Computed properties of HgSiNSb (P3m1)

This crystal was modelled from HgSiNP (P3m1; itself made from GaP by substitution) by replacing P by Sb.

We optimised the atoms and lattice with plane-wave PBE in VASP, keeping the symmetry. For comparison we relaxed it with the machine-learned potential MACE-MPA-0 and r2SCAN+rVV10 (VASP).

Computing times, on virtual CPUs of a shared server
Method | k-points | One run
PBE (VASP) | 11×11×6 | not given
r2SCAN+rVV10 (VASP) | 11×11×6 | not given
HSE06 (PySCF) | 6×6×3 | 2.8 h on 1 CPU
MACE-MPA-0 | n/a | under 1 s on 1 CPU
One run is the wall time to compute the 4-atom cell from scratch, at fixed geometry with those k-points, plus any analysis of its bands, orbitals and charges, which differs between methods.

data_HgSiNSb
_symmetry_space_group_name_H-M 'P3m1'
_symmetry_Int_Tables_number 156
_cell_length_a 3.956
_cell_length_b 3.956
_cell_length_c 6.572
_cell_angle_alpha 90
_cell_angle_beta 90
_cell_angle_gamma 120
loop_
_atom_site_label
_atom_site_fract_x
_atom_site_fract_y
_atom_site_fract_z
N1 0.3333 0.6667 0.8365
Si1 0.3333 0.6667 0.5764
Sb1 0 0 0.3835
Hg1 0 0 0.9515

Si has 1 N at 1.71 and 3 Sb at 2.61 Å; Hg has 3 N at 2.41 and 1 Sb at 2.84 Å.

At 0 K, PBE finds no imaginary vibration at the zone centre. In PBE it is unstable against its elements.

Formation energy (eV/atom): PBE gives 0.374, MACE-MPA-0 gives 0.342
Volume per atom (Å³): PBE gives 22.27, MACE-MPA-0 gives 21.92, r2SCAN+rVV10 gives 21.39
Bulk modulus (GPa): PBE gives 60, MACE-MPA-0 gives 64
Shear modulus (GPa): PBE gives 24, MACE-MPA-0 gives 12
Debye temperature from elasticity (K): PBE gives 222, MACE-MPA-0 gives 156
Highest TO phonon at Γ (cm⁻¹): PBE gives 818, MACE-MPA-0 gives 732

It has no band gap in PBE.